Relaxed structures: MnFe5Co6

In MnFe5Co6, every Fe atom was replaced by Ru, Pd or Pt. Each began in the structure of MnFe5Co6, and the atoms and the lattice relaxed within its symmetry.

MnRu5Co6 (Cmmm), held on the lattice of MnFe5Co6, spin-polarized, relaxed in PBEsol:
{"group": "Cmmm", "cell": {"a": 3.486, "b": 10.528, "c": 6.887}, "sites": [["Co", "4l", 0, 0.5, 0.2464], ["Co", "8n", 0, 0.1642, 0.2471], ["Mn", "2a", 0, 0, 0], ["Ru", "2d", 0, 0, 0.5], ["Ru", "4i", 0, 0.3372, 0], ["Ru", "4j", 0, 0.3327, 0.5]]}
